Crystal record: Cu2CdSiSTeSe2 (Cm)

Cu2CdSiSTeSe2 was modelled from Cu2CdGeSTe3 (Cm) by replacing Ge by Si, then replacing 66.7% of the Te by Se in an ordered pattern.

Method
We optimised the atoms and lattice with plane-wave HSE06 in our DFT code, keeping the symmetry. For comparison we relaxed it with r2SCAN (our DFT code) and the machine-learned potential PET-OMat-S.

Computing times, on virtual CPUs of a shared AMD EPYC server
Method | k-points | One run
HSE06 (our DFT code) | 4×4×4 | 1.8 min on 2 CPUs
r2SCAN (our DFT code) | 5×5×5 | 1.6 min on 1 CPU
TPSS (VASP) | 5×5×5 | not given
PET-OMat-S | n/a | under 1 s on 1 CPU
One run is the wall time to compute the 8-atom cell from scratch, at fixed geometry with those k-points, plus any analysis of its bands, orbitals and charges, which differs between methods. Semilocal runs correct the energies, forces and stresses of HSE06 (our DFT code) for a coarse k-mesh, and a single run's time leaves them out.

Spin-orbit coupling is left out of the properties listed below, though the crystal holds Te. The formation energy's elemental references include the S8 molecule.

Structure
The crystal is monoclinic, Cm (No. 8), with a = 8.197 Å, b = 8.163 Å, c = 6.795 Å, β = 125.5°. Its sites are S 2a (0.902, 0, 0.762); Cu 4b (0.012, 0.223, 0.019); Si 2a (0.989, 0, 0.518); Cd 2a (0.516, 0, 0.517); Te 2a (0.365, 0, 0.796); Se 4b (0.375, 0.278, 0.261).

Stability
At 0 K, HSE06 finds no imaginary vibration at the zone centre. Its HSE06 energy of mixing from Cu2CdSiSTe3 and Cu2CdSiSSe3 in the Cm structure is +6 meV/atom.

Properties
Band gap (eV): HSE06 gives 1.58, r2SCAN gives 0.86
Formation energy (eV/atom): HSE06 gives −0.493, r2SCAN gives −0.441, PET-OMat-S gives −0.352
Volume per atom (Å³): HSE06 gives 23.13, r2SCAN gives 22.81, PET-OMat-S gives 23.37
Bulk modulus (GPa): PET-OMat-S gives 58
Harmonic-mean electron mass (m_e): r2SCAN gives 0.127
Harmonic-mean hole mass (m_e): r2SCAN gives 0.32

In HSE06 the gap is direct. PBEsol in our DFT code disagrees on the band gap, giving 0.45 eV.